Relaxed structures: AgTaCl6

In AgTaCl6, one Ag atom in 4 was replaced by Ni or Au. All runs used one cell of 32 atoms, in which the atoms and the lattice relaxed.

AgTaCl6 (R-3), relaxed in r2SCAN (VASP):
{"group": "R-3", "cell": {"a": 6.306, "c": 17.379}, "sites": [["Ag", "3a", 0, 0, 0], ["Cl", "18f", 0.0129, 0.7002, 0.4219], ["Ta", "3b", 0, 0, 0.5]]}

AgTaCl6 (R-3), relaxed in PBEsol (VASP):
{"group": "R-3", "cell": {"a": 6.238, "c": 17.101}, "sites": [["Ag", "3a", 0, 0, 0], ["Cl", "18f", 0.0115, 0.6969, 0.421], ["Ta", "3b", 0, 0, 0.5]]}

AgTaCl6 (R-3), relaxed in N12 (VASP):
{"group": "R-3", "cell": {"a": 6.536, "c": 17.521}, "sites": [["Ag", "3a", 0, 0, 0], ["Cl", "18f", 0.0187, 0.302, 0.5764], ["Ta", "3b", 0, 0, 0.5]]}

Ni substituting for Ag in AgTaCl6 (R-3), 1 in 4, spin-polarized, relaxed in r2SCAN (VASP):
{"group": "R3", "cell": {"a": 12.534, "c": 17.58}, "sites": [["Ag", "9b", 0.1667, 0.8292, 0.3387], ["Cl", "9b", 0.0075, 0.6821, 0.9155], ["Cl", "9b", 0.0078, 0.1578, 0.5823], ["Cl", "9b", 0.0124, 0.1684, 0.9137], ["Cl", "9b", 0.0126, 0.8462, 0.7618], ["Cl", "9b", 0.0132, 0.3363, 0.7641], ["Cl", "9b", 0.1573, 0.151, 0.4273], ["Cl", "9b", 0.1601, 0.6816, 0.7592], ["Cl", "9b", 0.1714, 0.4873, 0.9204], ["Ni", "3a", 0, 0, 0.842], ["Ta", "3a", 0, 0, 0.5047], ["Ta", "9b", 0.1699, 0.8295, 0.8396]]}

Ni substituting for Ag in AgTaCl6 (R-3), 1 in 4, spin-polarized, relaxed in PBEsol (VASP):
{"group": "R3", "cell": {"a": 12.418, "c": 17.302}, "sites": [["Ag", "9b", 0.1667, 0.8287, 0.3392], ["Cl", "9b", 0.0064, 0.1582, 0.583], ["Cl", "9b", 0.0068, 0.6808, 0.9169], ["Cl", "9b", 0.0116, 0.8459, 0.7612], ["Cl", "9b", 0.0122, 0.1679, 0.9138], ["Cl", "9b", 0.0127, 0.3364, 0.7626], ["Cl", "9b", 0.1575, 0.6806, 0.7585], ["Cl", "9b", 0.1579, 0.1526, 0.4262], ["Cl", "9b", 0.1696, 0.4868, 0.9212], ["Ni", "3a", 0, 0, 0.8426], ["Ta", "3a", 0, 0, 0.5045], ["Ta", "9b", 0.169, 0.8306, 0.8398]]}

Ni substituting for Ag in AgTaCl6 (R-3), 1 in 4, spin-polarized, relaxed in N12 (VASP):
{"group": "R3", "cell": {"a": 12.808, "c": 17.69}, "sites": [["Ag", "9b", 0.164, 0.8182, 0.3405], ["Cl", "9b", 0.0009, 0.8507, 0.4256], ["Cl", "9b", 0.004, 0.648, 0.5822], ["Cl", "9b", 0.0072, 0.3242, 0.7663], ["Cl", "9b", 0.0144, 0.1662, 0.9118], ["Cl", "9b", 0.0163, 0.8479, 0.7636], ["Cl", "9b", 0.1501, 0.0036, 0.579], ["Cl", "9b", 0.1561, 0.4735, 0.919], ["Cl", "9b", 0.1634, 0.6962, 0.7609], ["Ni", "3a", 0, 0, 0.8425], ["Ta", "3a", 0, 0, 0.5016], ["Ta", "9b", 0.162, 0.3336, 0.8408]]}

Au substituting for Ag in AgTaCl6 (R-3), 1 in 4, relaxed in r2SCAN (VASP):
{"group": "R-3", "cell": {"a": 12.598, "c": 17.361}, "sites": [["Ag", "9e", 0, 0.5, 0], ["Au", "3a", 0, 0, 0], ["Cl", "18f", 0.0065, 0.6569, 0.5779], ["Cl", "18f", 0.0069, 0.1567, 0.5781], ["Cl", "18f", 0.0101, 0.183, 0.9118], ["Cl", "18f", 0.0169, 0.8402, 0.7551], ["Ta", "3b", 0, 0, 0.5], ["Ta", "9d", 0, 0.5, 0.5]]}

Au substituting for Ag in AgTaCl6 (R-3), 1 in 4, relaxed in PBEsol (VASP):
{"group": "R-3", "cell": {"a": 12.462, "c": 17.082}, "sites": [["Ag", "9e", 0, 0.5, 0], ["Au", "3a", 0, 0, 0], ["Cl", "18f", 0.0059, 0.6579, 0.5787], ["Cl", "18f", 0.0062, 0.1577, 0.579], ["Cl", "18f", 0.0092, 0.1813, 0.9127], ["Cl", "18f", 0.0154, 0.8395, 0.7541], ["Ta", "3b", 0, 0, 0.5], ["Ta", "9d", 0, 0.5, 0.5]]}

Au substituting for Ag in AgTaCl6 (R-3), 1 in 4, relaxed in N12 (VASP):
{"group": "R-3", "cell": {"a": 12.871, "c": 17.37}, "sites": [["Ag", "9e", 0, 0.5, 0], ["Au", "3a", 0, 0, 0], ["Cl", "18f", 0.0017, 0.8521, 0.4227], ["Cl", "18f", 0.0017, 0.3509, 0.4239], ["Cl", "18f", 0.0174, 0.8324, 0.7562], ["Cl", "18f", 0.0205, 0.1847, 0.9121], ["Ta", "3b", 0, 0, 0.5], ["Ta", "9d", 0, 0.5, 0.5]]}
